Relaxed structures: BaSrSe2O6

In BaSrSe2O6, one Se atom in 8 was replaced by S or Sb. All runs used one cell of 40 atoms, in which the atoms and the lattice relaxed.

BaSrSe2O6 (R-3), relaxed in HSE06:
{"group": "R-3", "cell": {"a": 5.858, "c": 18.308}, "sites": [["Ba", "3a", 0, 0, 0], ["O", "18f", 0.0318, 0.7542, 0.2468], ["Se", "6c", 0, 0, 0.2087], ["Sr", "3b", 0, 0, 0.5]]}

BaSrSe2O6 (R-3), relaxed in PBEsol:
{"group": "R-3", "cell": {"a": 5.847, "c": 17.837}, "sites": [["Ba", "3a", 0, 0, 0], ["O", "18f", 0.0255, 0.7469, 0.2462], ["Se", "6c", 0, 0, 0.206], ["Sr", "3b", 0, 0, 0.5]]}

BaSrSe2O6 (R-3), relaxed in r2SCAN+D3(BJ)-ATM:
{"group": "R-3", "cell": {"a": 5.857, "c": 17.91}, "sites": [["Ba", "3a", 0, 0, 0], ["O", "18f", 0.0342, 0.7546, 0.2478], ["Se", "6c", 0, 0, 0.2082], ["Sr", "3b", 0, 0, 0.5]]}

S substituting for Se in BaSrSe2O6 (R-3), 1 in 8, relaxed in HSE06:
{"group": "R3", "cell": {"a": 11.652, "c": 18.385}, "sites": [["Ba", "3a", 0, 0, 0.9982], ["Ba", "9b", 0.0021, 0.4985, 0.9984], ["O", "9b", 0.0133, 0.8862, 0.7531], ["O", "9b", 0.0155, 0.3773, 0.7536], ["O", "9b", 0.0255, 0.8152, 0.0869], ["O", "9b", 0.0438, 0.1919, 0.5802], ["O", "9b", 0.0445, 0.6936, 0.5815], ["O", "9b", 0.1404, 0.0182, 0.2447], ["O", "9b", 0.1452, 0.4523, 0.5848], ["O", "9b", 0.1812, 0.7085, 0.0858], ["S", "3a", 0, 0, 0.7852], ["Se", "3a", 0, 0, 0.2064], ["Se", "9b", 0.1653, 0.8317, 0.1244], ["Se", "9b", 0.1661, 0.3342, 0.5441], ["Sr", "3a", 0, 0, 0.4992], ["Sr", "9b", 0.0058, 0.5025, 0.4995]]}

S substituting for Se in BaSrSe2O6 (R-3), 1 in 8, relaxed in PBEsol:
{"group": "R3", "cell": {"a": 11.645, "c": 17.842}, "sites": [["Ba", "3a", 0, 0, 0.996], ["Ba", "9b", 0.1641, 0.3337, 0.3314], ["O", "9b", 0.0106, 0.8835, 0.7551], ["O", "9b", 0.0115, 0.3732, 0.7544], ["O", "9b", 0.0253, 0.8203, 0.0874], ["O", "9b", 0.041, 0.1894, 0.5792], ["O", "9b", 0.0415, 0.6931, 0.5811], ["O", "9b", 0.1401, 0.0133, 0.2444], ["O", "9b", 0.1453, 0.4528, 0.5848], ["O", "9b", 0.1758, 0.7044, 0.0856], ["S", "3a", 0, 0, 0.7892], ["Se", "3a", 0, 0, 0.2039], ["Se", "9b", 0.0001, 0.4991, 0.2079], ["Se", "9b", 0.0002, 0.5019, 0.7937], ["Sr", "3a", 0, 0, 0.4965], ["Sr", "9b", 0.0042, 0.5016, 0.4997]]}

S substituting for Se in BaSrSe2O6 (R-3), 1 in 8, relaxed in r2SCAN:
{"group": "R3", "cell": {"a": 11.66, "c": 18.175}, "sites": [["Ba", "3a", 0, 0, 0.9973], ["Ba", "9b", 0.164, 0.3339, 0.3315], ["O", "9b", 0.0153, 0.8871, 0.7533], ["O", "9b", 0.0156, 0.377, 0.7533], ["O", "9b", 0.0246, 0.8156, 0.0864], ["O", "9b", 0.0452, 0.692, 0.5826], ["O", "9b", 0.0455, 0.1896, 0.5805], ["O", "9b", 0.1406, 0.017, 0.2453], ["O", "9b", 0.1421, 0.4501, 0.5859], ["O", "9b", 0.1803, 0.7077, 0.0841], ["S", "3a", 0, 0, 0.7864], ["Se", "3a", 0, 0, 0.2061], ["Se", "9b", 0.1649, 0.8311, 0.1245], ["Se", "9b", 0.1665, 0.334, 0.5438], ["Sr", "3a", 0, 0, 0.4969], ["Sr", "9b", 0.0048, 0.5017, 0.4998]]}

S substituting for Se in BaSrSe2O6 (R-3), 1 in 8, relaxed in r2SCAN+D3(BJ)-ATM:
{"group": "R3", "cell": {"a": 11.618, "c": 17.6}, "sites": [["Ba", "3a", 0, 0, 0.9958], ["Ba", "9b", 0.1788, 0.373, 0.3289], ["O", "9b", 0.0035, 0.3767, 0.7553], ["O", "9b", 0.0106, 0.1392, 0.256], ["O", "9b", 0.0219, 0.8259, 0.0905], ["O", "9b", 0.0485, 0.6821, 0.5854], ["O", "9b", 0.0614, 0.9221, 0.7547], ["O", "9b", 0.0667, 0.1784, 0.5685], ["O", "9b", 0.1264, 0.428, 0.5927], ["O", "9b", 0.1532, 0.6939, 0.0733], ["S", "3a", 0, 0, 0.7897], ["Se", "3a", 0, 0, 0.2166], ["Se", "9b", 0.1567, 0.8204, 0.1232], ["Se", "9b", 0.1608, 0.8242, 0.5411], ["Sr", "3a", 0, 0, 0.4659], ["Sr", "9b", 0.16, 0.3436, 0.841]]}

Sb substituting for Se in BaSrSe2O6 (R-3), 1 in 8, spin-polarized, relaxed in HSE06:
{"group": "R3", "cell": {"a": 11.758, "c": 18.226}, "sites": [["Ba", "3a", 0, 0, 0.9994], ["Ba", "9b", 0.0275, 0.521, 0.0013], ["O", "9b", 0.0202, 0.374, 0.7527], ["O", "9b", 0.0347, 0.8178, 0.0833], ["O", "9b", 0.0359, 0.204, 0.5864], ["O", "9b", 0.0454, 0.7011, 0.5786], ["O", "9b", 0.1476, 0.051, 0.2501], ["O", "9b", 0.1533, 0.1507, 0.7477], ["O", "9b", 0.1602, 0.4675, 0.5722], ["O", "9b", 0.1903, 0.1344, 0.4286], ["Sb", "3a", 0, 0, 0.781], ["Se", "3a", 0, 0, 0.2104], ["Se", "9b", 0.0022, 0.4965, 0.2081], ["Se", "9b", 0.0036, 0.4939, 0.7933], ["Sr", "3a", 0, 0, 0.5171], ["Sr", "9b", 0.0028, 0.5099, 0.4951]]}

Sb substituting for Se in BaSrSe2O6 (R-3), 1 in 8, spin-polarized, relaxed in PBEsol:
{"group": "R3", "cell": {"a": 11.721, "c": 17.745}, "sites": [["Ba", "3a", 0, 0, 0.0008], ["Ba", "9b", 0.0289, 0.5214, 0.0012], ["O", "9b", 0.0154, 0.3704, 0.7535], ["O", "9b", 0.033, 0.2067, 0.5856], ["O", "9b", 0.0344, 0.8194, 0.0835], ["O", "9b", 0.0414, 0.6999, 0.5779], ["O", "9b", 0.1491, 0.0485, 0.2497], ["O", "9b", 0.1551, 0.1504, 0.7468], ["O", "9b", 0.1659, 0.4737, 0.5709], ["O", "9b", 0.1873, 0.1367, 0.4307], ["Sb", "3a", 0, 0, 0.7849], ["Se", "3a", 0, 0, 0.2079], ["Se", "9b", 0.0007, 0.4965, 0.2049], ["Se", "9b", 0.0022, 0.494, 0.7965], ["Sr", "3a", 0, 0, 0.5213], ["Sr", "9b", 0.0035, 0.5096, 0.4939]]}

Sb substituting for Se in BaSrSe2O6 (R-3), 1 in 8, spin-polarized, relaxed in r2SCAN:
{"group": "R3", "cell": {"a": 11.745, "c": 17.977}, "sites": [["Ba", "3a", 0, 0, 0.9997], ["Ba", "9b", 0.0362, 0.5255, 0.0021], ["O", "9b", 0.0166, 0.3082, 0.0841], ["O", "9b", 0.0318, 0.2061, 0.5899], ["O", "9b", 0.0349, 0.8127, 0.0803], ["O", "9b", 0.0449, 0.7036, 0.5786], ["O", "9b", 0.1498, 0.0626, 0.2507], ["O", "9b", 0.1562, 0.1488, 0.7449], ["O", "9b", 0.1611, 0.47, 0.5718], ["O", "9b", 0.1864, 0.1249, 0.4308], ["Sb", "3a", 0, 0, 0.7794], ["Se", "3a", 0, 0, 0.2097], ["Se", "9b", 0.0036, 0.4946, 0.2084], ["Se", "9b", 0.0047, 0.4923, 0.7936], ["Sr", "3a", 0, 0, 0.5245], ["Sr", "9b", 0.0055, 0.5142, 0.4936]]}

Sb substituting for Se in BaSrSe2O6 (R-3), 1 in 8, spin-polarized, relaxed in r2SCAN+D3(BJ)-ATM:
{"group": "R3", "cell": {"a": 11.724, "c": 17.747}, "sites": [["Ba", "3a", 0, 0, 0.0003], ["Ba", "9b", 0.0389, 0.5266, 0.0026], ["O", "9b", 0.0159, 0.3069, 0.0834], ["O", "9b", 0.0312, 0.2073, 0.5913], ["O", "9b", 0.0352, 0.8109, 0.0794], ["O", "9b", 0.0445, 0.7043, 0.5787], ["O", "9b", 0.15, 0.0645, 0.2505], ["O", "9b", 0.1569, 0.148, 0.7438], ["O", "9b", 0.1622, 0.471, 0.5717], ["O", "9b", 0.185, 0.1218, 0.4314], ["Sb", "3a", 0, 0, 0.7789], ["Se", "3a", 0, 0, 0.2089], ["Se", "9b", 0.0038, 0.4942, 0.2084], ["Se", "9b", 0.0046, 0.4918, 0.7939], ["Sr", "3a", 0, 0, 0.5276], ["Sr", "9b", 0.0065, 0.5153, 0.493]]}
